Triclinic CrBr2Cl from first principles

This crystal was modelled from ScBr3 (R-3) by replacing 33.3% of the Br by Cl in an ordered pattern, then replacing Sc by In, then replacing In by Cr.

Structure relaxed by r2SCAN+rVV10 in our DFT code. Also run on that structure: the hybrid HSE06 (our DFT code). Relaxed separately: rVV10 (our DFT code).

Computing times, on virtual CPUs of a shared AMD EPYC server
Method | k-points | One run
r2SCAN+rVV10 (our DFT code) | 5×5×5 | 1.7 min on 2 CPUs
rVV10 (our DFT code) | 5×5×5 | 2.1 min on 1 CPU
r2SCAN+rVV10 (our DFT code, second run) | 5×5×5 | 75 s on 6 CPUs
HSE06 (our DFT code) | 3×3×3 | 74 s on 2 CPUs
DD-r2SCANH (VASP) | 3×3×3 | not given
HSE06+BSE (VASP) | 4×4×4 | not given
One run is the wall time to compute the 8-atom cell from scratch, at fixed geometry with those k-points, plus any analysis of its bands, orbitals and charges, which differs between methods. One run of DD-r2SCANH (VASP) leaves out the run for its permittivity. The time of a method with +BSE in its name includes its semilocal bands and screening, but not the run whose gap it borrows.

The formation energy's elemental references include the Br2 molecule. Bulk CrBr2Cl was computed with parallel spins. At its relaxed geometry under rVV10, the lower of two antiparallel starts ends within 15 meV per magnetic atom, so the true order is left open.

data_CrBr2Cl
_symmetry_space_group_name_H-M 'P1'
_symmetry_Int_Tables_number 1
_cell_length_a 6.164
_cell_length_b 6.223
_cell_length_c 7.02
_cell_angle_alpha 63.76
_cell_angle_beta 89.92
_cell_angle_gamma 60.32
loop_
_atom_site_label
_atom_site_fract_x
_atom_site_fract_y
_atom_site_fract_z
Cr1 0.8332 0.3338 0.5006
Cr2 0.1699 0.6605 0.4991
Br1 0.2306 0.8393 0.7374
Br2 0.7709 0.1535 0.2634
Cl1 0.5716 0.2162 0.7138
Br3 0.4231 0.8095 0.2565
Br4 0.9306 0.4887 0.7437
Cl2 0.0702 0.4986 0.2856

At 0 K, r2SCAN+rVV10 finds no imaginary vibration at the zone centre.

Method | Band gap (eV) | Formation energy (eV/atom) | Spin moment per atom (μB) | Volume per atom (Å³)
r2SCAN+rVV10 | 2.06 | −1.401 | 0.75 | 25.19
HSE06 | 3.19 | n/a | 0.75 | n/a
rVV10 | 1.43 | −1.166 | 0.75 | 25.42

In r2SCAN+rVV10 the valence edge is mainly Br p and Cr d; the conduction edge is mainly Cr d and Br p. Excitons were added by the Bethe-Salpeter equation (HSE06+BSE, in VASP), on r2SCAN bands moved rigidly to the gap of HSE06. In tests, such excitons' binding energies lay 10 to 90% above those of published calculations. The ions are held still. In a polar crystal their screening weakens the real binding, at times severalfold if it is well under 1 eV. In a magnet the binding energy is rough, and excitons that flip a spin are left out. HSE06's gap is often 1 to 3 eV too narrow in a wide-gap crystal, and about 1 eV in a thin film, which puts the excitons too low by as much, and an index up to 15% too high. In HSE06+BSE, the lowest direct exciton's binding energy is 2.04 eV and the lowest bright exciton's energy is 2.45 eV. The binding energy counts from the smallest direct gap, and that exciton is dark or weak.